Relaxed structures from a DFT study of Sb on Ge's site in GeSi (F-43m); ordered model

They can include metastable forms, forms that only their symmetry keeps from distorting, and reference structures, such as a clean host or a free molecule. Many lattices were held, and may come from another functional.

A supercell with the defect (31 Ge, 1 Sb and 32 Si atoms, charge +1), relaxed in r2SCAN:
64
Lattice="0 11.1066 0 -11.1066 0 0 0 0 11.1066" pbc="T T T"
Ge -5.553 0 0
Sb 0 0.001 -0.001
Ge -2.803 2.804 0.015
Ge -5.553 5.554 0
Ge 0 5.554 0
Ge -8.302 8.303 0.015
Si -4.175 1.388 1.389
Si -6.931 4.175 1.394
Si -1.389 4.174 1.389
Si -9.719 6.932 1.389
Si -4.176 6.93 1.394
Si -6.933 9.718 1.389
Si -9.624 1.483 1.484
Si -1.484 9.623 1.484
Ge -2.803 0.016 2.803
Ge -5.552 2.78 2.779
Ge -0.015 2.804 2.803
Ge -8.327 5.555 2.779
Ge -2.779 5.553 2.779
Ge -11.091 8.303 2.803
Ge -5.554 8.328 2.779
Ge -8.302 11.092 2.803
Si -6.931 1.393 4.176
Si -1.389 1.388 4.175
Si -9.713 4.175 4.176
Si -4.167 4.166 4.167
Si -6.941 6.94 4.167
Si -1.394 6.93 4.176
Si -9.719 9.718 4.175
Si -4.176 9.712 4.176
Ge -5.553 0.001 5.553
Ge 0 0 5.553
Ge -8.327 2.78 5.554
Ge -2.779 2.78 5.552
Ge -5.553 5.554 5.553
Ge 0 5.554 5.553
Ge -8.327 8.328 5.552
Ge -2.779 8.328 5.554
Si -9.719 1.388 6.933
Si -4.176 1.393 6.931
Si -6.941 4.166 6.941
Si -1.394 4.175 6.931
Si -9.713 6.93 6.931
Si -4.167 6.94 6.941
Si -6.931 9.712 6.931
Si -1.389 9.718 6.933
Ge -8.302 0.016 8.302
Ge -11.091 2.804 8.302
Ge -5.554 2.78 8.327
Ge -8.327 5.553 8.327
Ge -2.779 5.555 8.327
Ge -5.552 8.328 8.327
Ge -0.015 8.303 8.302
Ge -2.803 11.092 8.302
Si -1.484 1.483 9.624
Si -9.624 9.623 9.624
Si -6.933 1.388 9.719
Si -9.719 4.174 9.719
Si -4.176 4.175 9.713
Si -6.931 6.93 9.713
Si -1.389 6.932 9.719
Si -4.175 9.718 9.719
Ge -8.302 2.804 11.091
Ge -2.803 8.303 11.091

A supercell with the defect (107 Ge, 1 Sb and 108 Si atoms, charge +1), relaxed in r2SCAN:
216
Lattice="0 16.6599 0 -16.6599 0 0 0 0 16.6599" pbc="T T T"
Ge -11.095 0.001 -0.001
Ge -5.564 0 0
Sb -0.001 -0.001 0.001
Ge -8.329 2.779 0
Ge -2.807 2.808 0.015
Ge -5.562 5.563 0.002
Ge 0.001 5.565 -0.001
Ge -13.881 8.33 0
Ge -8.33 8.33 0
Ge -2.779 8.33 0
Ge -11.097 11.098 0.002
Ge 0 11.096 0
Ge -13.852 13.853 0.015
Ge -8.33 13.881 0
Si -9.714 1.39 1.391
Si -4.179 1.387 1.388
Si -12.477 4.182 1.395
Si -6.944 4.167 1.389
Si -1.388 4.179 1.388
Si -15.27 6.946 1.391
Si -9.715 6.945 1.391
Si -4.168 6.943 1.389
Si -12.493 9.716 1.389
Si -6.946 9.713 1.391
Si -1.391 9.713 1.391
Si -15.273 12.48 1.388
Si -9.716 12.492 1.389
Si -4.184 12.476 1.396
Si -12.481 15.272 1.388
Si -6.947 15.269 1.391
Si -15.173 1.487 1.484
Si -1.488 15.172 1.488
Ge -8.33 0 2.779
Ge -2.809 0.014 2.809
Ge -11.101 2.779 2.778
Ge -5.558 2.781 2.78
Ge -0.015 2.808 2.807
Ge -13.881 5.559 2.778
Ge -8.329 5.555 2.778
Ge -2.78 5.558 2.78
Ge -11.105 8.331 2.778
Ge -5.555 8.329 2.778
Ge 0 8.33 2.779
Ge -13.879 11.102 2.78
Ge -8.33 11.105 2.778
Ge -2.779 11.1 2.779
Ge -16.645 13.851 2.809
Ge -11.102 13.88 2.78
Ge -5.56 13.881 2.779
Ge -13.852 16.645 2.807
Si -12.478 1.394 4.182
Si -6.944 1.388 4.168
Si -1.388 1.387 4.18
Si -15.266 4.182 4.182
Si -9.716 4.167 4.168
Si -4.167 4.166 4.166
Si -12.493 6.944 4.168
Si -6.943 6.941 4.167
Si -1.389 6.943 4.168
Si -15.272 9.716 4.168
Si -9.719 9.717 4.167
Si -4.169 9.715 4.169
Si -12.494 12.493 4.167
Si -6.945 12.491 4.169
Si -1.397 12.476 4.184
Si -15.273 15.272 4.179
Si -9.716 15.271 4.168
Si -4.184 15.263 4.184
Ge -5.563 0.002 5.563
Ge 0 0 5.564
Ge -13.881 2.779 5.558
Ge -8.329 2.779 5.554
Ge -2.78 2.781 5.558
Ge -11.105 5.555 5.554
Ge -5.554 5.554 5.554
Ge -0.002 5.563 5.562
Ge -13.881 8.331 5.554
Ge -8.33 8.33 5.554
Ge -2.778 8.329 5.555
Ge -16.658 11.097 5.563
Ge -11.105 11.106 5.554
Ge -5.555 11.105 5.555
Ge -13.879 13.88 5.558
Ge -8.33 13.882 5.555
Ge -2.779 13.881 5.56
Ge -11.097 16.658 5.562
Si -15.27 1.39 6.946
Si -9.714 1.39 6.946
Si -4.168 1.388 6.944
Si -12.493 4.167 6.944
Si -6.942 4.166 6.942
Si -1.389 4.167 6.944
Si -15.27 6.945 6.946
Si -9.718 6.942 6.943
Si -4.167 6.941 6.942
Si -12.494 9.718 6.942
Si -6.943 9.717 6.943
Si -1.391 9.713 6.946
Si -15.272 12.492 6.944
Si -9.719 12.493 6.942
Si -4.169 12.491 6.945
Si -12.493 15.271 6.944
Si -6.946 15.269 6.946
Si -1.391 15.269 6.947
Ge -13.881 0 8.329
Ge -8.33 0 8.33
Ge -2.779 0 8.33
Ge -11.104 2.779 8.329
Ge -5.554 2.779 8.329
Ge 0 2.779 8.329
Ge -13.881 5.556 8.329
Ge -8.329 5.554 8.329
Ge -2.778 5.555 8.329
Ge -11.105 8.33 8.329
Ge -5.554 8.33 8.33
Ge 0 8.33 8.33
Ge -13.881 11.106 8.329
Ge -8.33 11.106 8.33
Ge -2.778 11.105 8.33
Ge -11.105 13.882 8.329
Ge -5.555 13.882 8.33
Ge 0 13.881 8.33
Si -12.492 1.388 9.715
Si -6.946 1.39 9.714
Si -1.391 1.39 9.714
Si -15.271 4.168 9.715
Si -9.718 4.166 9.718
Si -4.168 4.167 9.716
Si -12.494 6.942 9.718
Si -6.943 6.942 9.718
Si -1.391 6.945 9.715
Si -15.27 9.714 9.714
Si -9.718 9.717 9.718
Si -4.167 9.717 9.719
Si -12.493 12.492 9.716
Si -6.943 12.493 9.719
Si -1.389 12.492 9.717
Si -15.27 15.269 9.714
Si -9.715 15.269 9.715
Si -4.168 15.271 9.717
Ge -11.096 0.003 11.096
Ge 0.001 0.001 11.095
Ge -13.878 2.782 11.1
Ge -8.329 2.779 11.104
Ge -2.778 2.779 11.101
Ge -16.657 5.563 11.096
Ge -11.104 5.556 11.104
Ge -5.554 5.555 11.105
Ge -13.881 8.331 11.104
Ge -8.329 8.331 11.105
Ge -2.778 8.33 11.105
Ge -11.105 11.106 11.105
Ge -5.554 11.106 11.105
Ge -0.002 11.098 11.097
Ge -13.881 13.882 11.101
Ge -8.329 13.882 11.105
Ge -2.78 13.88 11.102
Ge -5.562 16.658 11.097
Si -15.271 1.389 12.479
Si -9.715 1.388 12.492
Si -4.183 1.394 12.478
Si -12.493 4.167 12.493
Si -6.944 4.167 12.493
Si -1.395 4.182 12.477
Si -15.271 6.944 12.492
Si -9.718 6.942 12.494
Si -4.168 6.944 12.493
Si -12.493 9.716 12.493
Si -6.942 9.718 12.494
Si -1.389 9.716 12.493
Si -15.266 12.477 12.478
Si -9.716 12.492 12.493
Si -4.166 12.493 12.494
Si -12.477 15.265 12.477
Si -6.944 15.271 12.493
Si -1.388 15.272 12.481
Ge -13.851 0.018 13.851
Ge -8.329 0 13.881
Ge -16.642 2.809 13.851
Ge -11.1 2.782 13.878
Ge -5.558 2.779 13.881
Ge -13.878 5.56 13.878
Ge -8.329 5.556 13.881
Ge -2.778 5.559 13.881
Ge -11.104 8.331 13.881
Ge -5.554 8.331 13.881
Ge 0 8.33 13.881
Ge -13.881 11.101 13.881
Ge -8.329 11.106 13.881
Ge -2.78 11.102 13.879
Ge -11.101 13.882 13.881
Ge -5.558 13.88 13.879
Ge -0.015 13.853 13.852
Ge -2.807 16.645 13.852
Si -1.484 1.487 15.173
Si -15.173 15.176 15.173
Si -12.479 1.389 15.271
Si -6.946 1.39 15.27
Si -15.271 4.181 15.271
Si -9.715 4.168 15.271
Si -4.183 4.182 15.266
Si -12.492 6.945 15.271
Si -6.946 6.945 15.27
Si -1.391 6.946 15.27
Si -15.27 9.714 15.27
Si -9.714 9.714 15.27
Si -4.168 9.715 15.272
Si -12.478 12.477 15.266
Si -6.944 12.492 15.272
Si -1.388 12.48 15.273
Si -9.714 15.269 15.27
Si -4.18 15.272 15.273
Ge -13.851 2.809 16.642
Ge -2.809 13.851 16.645
Ge -11.096 5.563 16.657
Ge -5.563 11.097 16.658

A supercell with the defect (31 Ge, 1 Sb and 32 Si atoms, charge +1), relaxed in HSE06 with r2SCAN's correction to the forces for the k-mesh:
64
Lattice="0 11.0927 0 -11.0927 0 0 0 0 11.0927" pbc="T T T"
Ge -5.546 0.001 -0.001
Ge -2.799 2.8 0.015
Ge -5.546 5.547 -0.001
Ge 0.001 5.547 -0.001
Ge -8.293 8.294 0.015
Si -4.17 1.386 1.387
Si -6.924 4.169 1.393
Si -1.387 4.169 1.387
Si -9.707 6.923 1.387
Si -4.17 6.923 1.392
Si -6.924 9.705 1.387
Si -9.617 1.476 1.478
Si -1.476 9.616 1.476
Ge -2.798 0.017 2.798
Ge -5.545 2.777 2.776
Ge -0.015 2.8 2.798
Ge -8.316 5.548 2.776
Ge -2.775 5.547 2.775
Ge -11.076 8.295 2.798
Ge -5.546 8.317 2.775
Ge -8.293 11.077 2.799
Si -6.924 1.391 4.17
Si -1.387 1.386 4.17
Si -9.702 4.169 4.171
Si -4.162 4.16 4.162
Si -6.932 6.931 4.162
Si -1.392 6.923 4.17
Si -9.707 9.705 4.17
Si -4.17 9.701 4.17
Ge -5.546 0.001 5.546
Ge 0.001 0.001 5.546
Ge -8.316 2.777 5.547
Ge -2.776 2.777 5.545
Ge -5.546 5.547 5.546
Ge 0.001 5.547 5.546
Ge -8.316 8.317 5.545
Ge -2.775 8.317 5.546
Si -9.707 1.386 6.925
Si -4.171 1.391 6.924
Si -6.933 4.16 6.933
Si -1.393 4.169 6.924
Si -9.702 6.922 6.924
Si -4.162 6.931 6.932
Si -6.924 9.7 6.924
Si -1.387 9.705 6.924
Ge -8.293 0.016 8.293
Ge -11.077 2.8 8.293
Ge -5.547 2.777 8.316
Ge -8.316 5.546 8.316
Ge -2.776 5.548 8.316
Ge -5.545 8.317 8.316
Ge -0.015 8.294 8.293
Ge -2.799 11.077 8.293
Si -1.478 1.476 9.617
Si -9.617 9.615 9.617
Si -6.925 1.386 9.707
Si -9.707 4.168 9.707
Si -4.171 4.169 9.702
Si -6.924 6.922 9.702
Si -1.387 6.923 9.707
Si -4.17 9.705 9.707
Sb -11.091 0.002 11.091
Ge -8.293 2.8 11.077
Ge -2.798 8.295 11.076

A supercell with the defect (31 Ge, 1 Sb and 32 Si atoms, charge +1), relaxed in PBEsol with r2SCAN's correction to the forces for the k-mesh:
64
Lattice="0 11.1205 0 -11.1205 0 0 0 0 11.1205" pbc="T T T"
Ge -5.56 0.001 -0.001
Sb 0 0 0
Ge -2.807 2.808 0.016
Ge -5.56 5.561 -0.001
Ge 0.001 5.561 0
Ge -8.313 8.313 0.016
Si -4.181 1.39 1.391
Si -6.941 4.18 1.396
Si -1.391 4.179 1.391
Si -9.731 6.94 1.391
Si -4.181 6.939 1.396
Si -6.941 9.729 1.391
Si -9.636 1.484 1.485
Si -1.486 9.635 1.486
Ge -2.807 0.017 2.807
Ge -5.559 2.784 2.783
Ge -0.016 2.808 2.807
Ge -8.337 5.562 2.783
Ge -2.782 5.56 2.782
Ge -11.103 8.314 2.807
Ge -5.56 8.338 2.783
Ge -8.313 11.104 2.807
Si -6.941 1.395 4.181
Si -1.391 1.39 4.181
Si -9.725 4.18 4.181
Si -4.172 4.171 4.172
Si -6.95 6.949 4.172
Si -1.396 6.939 4.181
Si -9.731 9.73 4.181
Si -4.181 9.724 4.181
Ge -5.56 0.001 5.56
Ge 0.001 0.001 5.56
Ge -8.337 2.784 5.56
Ge -2.783 2.784 5.559
Ge -5.56 5.561 5.56
Ge 0.001 5.561 5.56
Ge -8.337 8.338 5.559
Ge -2.783 8.338 5.56
Si -9.731 1.39 6.941
Si -4.181 1.395 6.941
Si -6.95 4.171 6.95
Si -1.396 4.18 6.941
Si -9.725 6.94 6.941
Si -4.172 6.949 6.95
Si -6.941 9.724 6.941
Si -1.391 9.729 6.941
Ge -8.313 0.018 8.313
Ge -11.103 2.808 8.313
Ge -5.56 2.784 8.337
Ge -8.337 5.56 8.337
Ge -2.783 5.562 8.337
Ge -5.559 8.338 8.337
Ge -0.016 8.313 8.313
Ge -2.807 11.104 8.313
Si -1.485 1.484 9.636
Si -9.636 9.635 9.636
Si -6.941 1.39 9.731
Si -9.731 4.18 9.731
Si -4.181 4.18 9.725
Si -6.941 6.94 9.725
Si -1.391 6.94 9.731
Si -4.181 9.73 9.731
Ge -8.313 2.808 11.103
Ge -2.807 8.314 11.103
